Relaxed structures: Hf4TiCN4

Biaxial strain was applied to Hf4TiCN4 in the (0001) plane. Positive strain is tensile. The atoms and the rest of the lattice relaxed, so that the only stress is the imposed one.

Hf4TiCN4 (R3m), relaxed in PBEsol (VASP):
{"group": "R3m", "cell": {"a": 3.165, "c": 38.476}, "sites": [["C", "3a", 0, 0, 0.9014], ["Hf", "3a", 0, 0, 0.2008], ["Hf", "3a", 0, 0, 0.3974], ["Hf", "3a", 0, 0, 0.6024], ["Hf", "3a", 0, 0, 0.7988], ["N", "3a", 0, 0, 0.0983], ["N", "3a", 0, 0, 0.3033], ["N", "3a", 0, 0, 0.4988], ["N", "3a", 0, 0, 0.6981], ["Ti", "3a", 0, 0, 0.0007]]}

Hf4TiCN4 (R3m), -1.5% biaxial strain in the (0001) plane, relaxed in PBEsol (VASP):
{"group": "R3m", "cell": {"a": 3.118, "c": 38.941}, "sites": [["C", "3a", 0, 0, 0.0986], ["Hf", "3a", 0, 0, 0.2012], ["Hf", "3a", 0, 0, 0.3977], ["Hf", "3a", 0, 0, 0.6025], ["Hf", "3a", 0, 0, 0.7991], ["N", "3a", 0, 0, 0.3021], ["N", "3a", 0, 0, 0.501], ["N", "3a", 0, 0, 0.6967], ["N", "3a", 0, 0, 0.9017], ["Ti", "3a", 0, 0, 0.9994]]}

Hf4TiCN4 (R3m), -3% biaxial strain in the (0001) plane, relaxed in PBEsol (VASP):
{"group": "R3m", "cell": {"a": 3.07, "c": 39.41}, "sites": [["C", "3a", 0, 0, 0.9015], ["Hf", "3a", 0, 0, 0.201], ["Hf", "3a", 0, 0, 0.3976], ["Hf", "3a", 0, 0, 0.6021], ["Hf", "3a", 0, 0, 0.7989], ["N", "3a", 0, 0, 0.0982], ["N", "3a", 0, 0, 0.3034], ["N", "3a", 0, 0, 0.4991], ["N", "3a", 0, 0, 0.6977], ["Ti", "3a", 0, 0, 0.0005]]}

Hf4TiCN4 (R3m), -4.5% biaxial strain in the (0001) plane, relaxed in PBEsol (VASP):
{"group": "R3m", "cell": {"a": 3.023, "c": 39.871}, "sites": [["C", "3a", 0, 0, 0.0985], ["Hf", "3a", 0, 0, 0.2011], ["Hf", "3a", 0, 0, 0.398], ["Hf", "3a", 0, 0, 0.6024], ["Hf", "3a", 0, 0, 0.799], ["N", "3a", 0, 0, 0.3026], ["N", "3a", 0, 0, 0.5008], ["N", "3a", 0, 0, 0.6965], ["N", "3a", 0, 0, 0.9018], ["Ti", "3a", 0, 0, 0.9995]]}

Hf4TiCN4 (R3m), -4.5% biaxial strain in the (0001) plane, other dimensions held, relaxed in PBEsol (VASP):
{"group": "R3m", "cell": {"a": 3.023, "c": 38.476}, "sites": [["C", "3a", 0, 0, 0.0984], ["Hf", "3a", 0, 0, 0.2012], ["Hf", "3a", 0, 0, 0.3976], ["Hf", "3a", 0, 0, 0.6025], ["Hf", "3a", 0, 0, 0.7991], ["N", "3a", 0, 0, 0.3027], ["N", "3a", 0, 0, 0.5009], ["N", "3a", 0, 0, 0.6963], ["N", "3a", 0, 0, 0.9018], ["Ti", "3a", 0, 0, 0.9994]]}
